Relaxed structures: InAlSb2

One point defect at a time was put into InAlSb2: In-on-Al antisite; Sb-on-In antisite; In-on-Sb antisite. The perfect cell has 32 atoms. Its lattice was held, and the atoms relaxed.

A neutral Sb-on-In antisite in InAlSb2 (P-4m2), 32-atom cell, relaxed in PBEsol (VASP):
{"group": "I-42m", "cell": {"a": 12.683, "c": 12.665}, "sites": [["Al", "16j", 0.0012, 0.2516, 0.7527], ["In", "2a", 0, 0, 0], ["In", "4c", 0, 0.5, 0], ["In", "8i", 0.2499, 0.2499, 0.5011], ["Sb", "2b", 0, 0, 0.5], ["Sb", "8i", 0.1253, 0.1253, 0.8682], ["Sb", "8i", 0.1302, 0.1302, 0.3586], ["Sb", "16j", 0.124, 0.3749, 0.6328]]}

A neutral In-on-Sb antisite in InAlSb2 (P-4m2), 32-atom cell, relaxed in PBEsol (VASP):
{"group": "Fmm2", "cell": {"a": 17.937, "b": 17.937, "c": 12.665}, "sites": [["Al", "8d", 0.1253, 0, 0.878], ["Al", "8d", 0.1282, 0, 0.3722], ["Al", "16e", 0.1238, 0.2486, 0.3757], ["In", "4a", 0, 0, 0.4727], ["In", "8c", 0, 0.1129, 0.6293], ["In", "8c", 0, 0.1273, 0.1251], ["In", "16e", 0.248, 0.1261, 0.6241], ["Sb", "4a", 0, 0, 0.9935], ["Sb", "8b", 0.25, 0.25, 0.4899], ["Sb", "8c", 0, 0.243, 0.4958], ["Sb", "8d", 0.2498, 0, 0.9938], ["Sb", "16e", 0.1251, 0.1249, 0.7611], ["Sb", "16e", 0.1266, 0.1255, 0.2555]]}
